Cd2Cr3O8 (P-1)

The starting structure is that of Cd2Mn3O8 (C2/m), with Mn replaced by Cr.

Method
VASP relaxed the atoms and the lattice in PBE+U, with PBE PAW potentials (O, Cr_pv, Cd), a 520 eV cutoff, Gaussian smearing of 0.05 eV, U = 3.7 eV on Cr d and 5×4×2 k-points along the computed cell's own vectors. r2SCAN was run once at that geometry, with no U, from the same starting spins. Its potential for Cr has the 3p shell in the core. The spins are collinear and spin–orbit coupling is left out, so no moment has an orbital part. An atom's moment is the part within a sphere round it, so the atoms' moments needn't add up to the cell's. In a test, such moments on V to Ni lay typically 0.2 to 0.4 μB from measured ordered moments. In a test, a search of spin orders like the one below ended with antiparallel spins for three in four known antiferromagnets, and with parallel ones for seven in eight ferromagnets.

Computing times, on virtual CPUs of a shared server
Method | k-points | Work | Runs | Total CPU time
PBE+U (VASP) | 5×4×2 | 1 cell of 26 atoms, relaxed | 16 | 18 h
r2SCAN (VASP) | 5×4×2 | 1 cell of 26 atoms, fixed geometry | 1 | 1.9 h
A total includes any relaxation, mostly from another method's geometry, and further runs for band edges, spin states, other properties or references, whose cells and meshes can differ.

The PBE+U formation energy is against the pure elements, each relaxed by the same method but with no U on Cr. It includes the fitted corrections of Wang et al. (2021) that the Materials Project uses: −0.687 eV for each O and −1.999 eV for each Cr. In a test on known compounds, such values lay typically 0.05 eV per atom from measured enthalpies, and over 0.18 in one case of ten. It doesn't show whether the crystal is stable against other compounds.

Structure
The crystal is triclinic (P-1). Its 26-atom cell in fractional coordinates:
a, b, c = 5.054, 6.301, 10.589 Å; α, β, γ = 85.93°, 101.73°, 108.74°
O 0.4577 0.9007 0.3063
O 0.5423 0.5993 0.1937
O 0.4167 0.1476 0.0504
O 0.5833 0.3524 0.4496
O 0.1036 0.4558 0.3381
O 0.1001 0.7406 0.0608
O 0.8999 0.7594 0.4392
O 0.8964 0.0442 0.1619
O 0.4577 0.4007 0.8063
O 0.5423 0.0993 0.6937
O 0.4167 0.6476 0.5504
O 0.5833 0.8524 0.9496
O 0.1036 0.9558 0.8381
O 0.1001 0.2406 0.5608
O 0.8999 0.2594 0.9392
O 0.8964 0.5442 0.6619
Cr 0 0 0
Cr 0.5097 0.8658 0.129
Cr 0.4903 0.6342 0.371
Cr 0 0.5 0.5
Cr 0.5097 0.3658 0.629
Cr 0.4903 0.1342 0.871
Cd 0.8268 0.422 0.1389
Cd 0.1732 0.078 0.3611
Cd 0.8268 0.922 0.6389
Cd 0.1732 0.578 0.8611

Spin moments in μB, in the same order of atoms:
PBE+U: −0.08 0.08 0.02 −0.02 −0.01 −0.02 0.02 0.01 0.08 −0.08 −0.02 0.02 0.01 0.02 −0.02 −0.01 2.08 −2.10 2.10 −2.08 2.10 −2.10 0.00 0.00 0.00 0.00
r2SCAN: −0.10 0.10 0.02 −0.02 −0.01 −0.03 0.03 0.01 0.10 −0.10 −0.02 0.02 0.01 0.03 −0.03 −0.01 2.02 −2.02 2.02 −2.02 2.02 −2.02 0.00 0.00 0.00 0.00

Results
Property | Method and value
Net spin moment of the 26-atom cell | PBE+U gives 0.00 μB, r2SCAN gives 0.00 μB
Formation energy | PBE+U gives −1.841 eV/atom
Volume | PBE+U gives 12.03 Å³ per atom

In PBE+U the state given has antiparallel spins that cancel, and a gap at the computed k-points. Its spins started with sizes of 4 μB on Cr. The cell was doubled to hold this order. The crystal was first relaxed from a start with parallel spins, and two other patterns of signs were then tried at that geometry. The lower lay 20 meV per atom of Cr below the first state, so it was relaxed in its turn and is the one given. The first had parallel spins, with a net moment of 12.00 μB for this cell. An order that wasn't tried may lie lower. The relaxation kept the symmetry of the atoms and their starting spins. Any distortions of under 0.02 Å were then averaged out. The crystal started in the space group C2/m and ended in P-1. That change may belong to this one state at 0 K, and need not be seen in a sample.